Computed properties of TaW5Rh2 (P-4m2)

This crystal was derived from TaV5Rh2 (P-4m2) by replacing V by W.

How was it computed?
We optimised the atoms and lattice with plane-wave r2SCAN in our DFT code, keeping the symmetry. We then ran the hybrid HSE06 (our DFT code) and the hybrid HSE03+SOC (our DFT code) on the result. For comparison we relaxed it with PBEsol (our DFT code).

Computing times, on virtual CPUs of a shared Intel Xeon server
Method | k-points | One run
r2SCAN (our DFT code) | 7×7×7 | 86 s on 1 CPU
r2SCAN (GPAW) | 7×7×7 | not given
PBEsol (our DFT code) | 7×7×7 | 55 s on 1 CPU
OFR2 (VASP) | 7×7×7 | not given
r2SCAN+SOC (our DFT code) | 7×7×7 | 2.8 min on 2 CPUs
HSE06 (our DFT code) | 6×6×6 | 88 s on 4 CPUs
HSE03+SOC (our DFT code) | 6×6×6 | 3.8 min on 16 CPUs
One run is the wall time to compute the 8-atom cell from scratch, at fixed geometry with those k-points, plus any analysis of its bands, orbitals and charges, which differs between methods.

HSE06 tends to make a metal's bands too wide and its moments too large, so a GGA is often nearer to measurement. HSE03+SOC tends to make a metal's bands too wide and its moments too large, so a GGA is often nearer to measurement. HSE03 is the screened hybrid HSE with about the range that was first printed for it, which is shorter than HSE06's. The density of states is a broadened average over interpolated bands, and can be 20% or more from the value at the Fermi level itself.

Where are the atoms?
The crystal is tetragonal (P-4m2). Its primitive cell in JSON:
{"lattice_angstrom": [[4.9975, 0.0, 0.0], [0.0, 4.9975, 0.0], [0.0, 0.0, 5.0214]], "species": ["W", "W", "W", "W", "W", "Rh", "Rh", "Ta"], "fractional": [[0.0, 0.0, 0.5], [0.2494, 0.5, 0.2592], [0.5, 0.7506, 0.7408], [0.7506, 0.5, 0.2592], [0.5, 0.2494, 0.7408], [0.0, 0.5, 0.763], [0.5, 0.0, 0.237], [0.0, 0.0, 0.0]]}

What is known of its stability?
At 0 K, PBEsol finds an imaginary vibration in a supercell of 216 atoms, which may only come from too few k-points.

What does the calculation predict?
Property | Method and value
Formation energy (eV/atom) | r2SCAN gives 0.015, PBEsol gives −0.007
Volume per atom (Å³) | r2SCAN gives 15.68, PBEsol gives 15.47
Bulk modulus (GPa) | PBEsol gives 299
Density of states at E_F (states/eV per atom) | r2SCAN gives 1.02, HSE06 gives 0.77, PBEsol gives 1.10, HSE03+SOC gives 0.79
Shear modulus (GPa) | PBEsol gives 124
Debye temperature from elasticity (K) | PBEsol gives 356

It has no band gap in r2SCAN, and the states at the Fermi level are mainly W d and Rh d. It has none in HSE06 or HSE03+SOC either.